Crystal record: Nb2Mo2O11 (R-3m)

This crystal was modelled from V2Mo2O11 (R-3m; itself made from Ta2Mo2O11 by substitution) by replacing V by Nb.

Structure relaxed by PBE+D3(BJ) in a DFT program. Also run on that structure: the hybrid HSEsol. Relaxed separately: the machine-learned potential SevenNet-l3i5+D3(BJ).

Computing times, on virtual CPUs of a shared Intel Xeon (Granite Rapids) server
Method | k-points | One run
PBE+D3(BJ) | 6×6×6 | 86 s on 1 CPU
r2SCAN+D3(BJ)-ATM | 6×6×6 | 3.2 min on 2 CPUs
HSEsol | 3×3×3 | 4.6 min on 1 CPU
SevenNet-l3i5+D3(BJ) | n/a | under 1 s on 1 CPU
One run is the wall time to compute the 15-atom cell from scratch, at fixed geometry with those k-points, plus any analysis of its bands, orbitals and charges, which differs between methods.

The crystal is trigonal (R-3m). Its primitive cell in POSCAR format:
Nb2Mo2O11
1.0
0 4.9117 2.8358
0 0 -5.6716
-8.4416 -1.6372 2.8358
O Nb Mo
11 2 2
Direct
0.738 0.9909 0.7288
0.2529 0.9909 0.7288
0.738 0.476 0.7288
0.7471 0.0091 0.2712
0.262 0.0091 0.2712
0.262 0.524 0.2712
0.182 0.3641 0.5461
0.818 0.6359 0.4539
0.5 0 0
0.5 0.5 0
0 0.5 0
0.3726 0.7451 0.1177
0.6274 0.2549 0.8823
0.1145 0.229 0.3435
0.8855 0.771 0.6565

At 0 K, PBE+D3(BJ) finds a vibration that is very soft or unstable.

Property | Method and value
Band gap (eV) | PBE+D3(BJ) gives 2.23, HSEsol gives 3.44
Formation energy (eV/atom) | PBE+D3(BJ) gives −2.270
Volume per atom (Å³) | PBE+D3(BJ) gives 15.68, SevenNet-l3i5+D3(BJ) gives 16.04
Bulk modulus (GPa) | PBE+D3(BJ) gives 48, SevenNet-l3i5+D3(BJ) gives 43
Harmonic-mean electron mass (m_e) | PBE+D3(BJ) gives 0.676

In PBE+D3(BJ) the gap is nearly direct; the valence edge is mainly O p; the conduction edge is mainly Nb d and Mo d.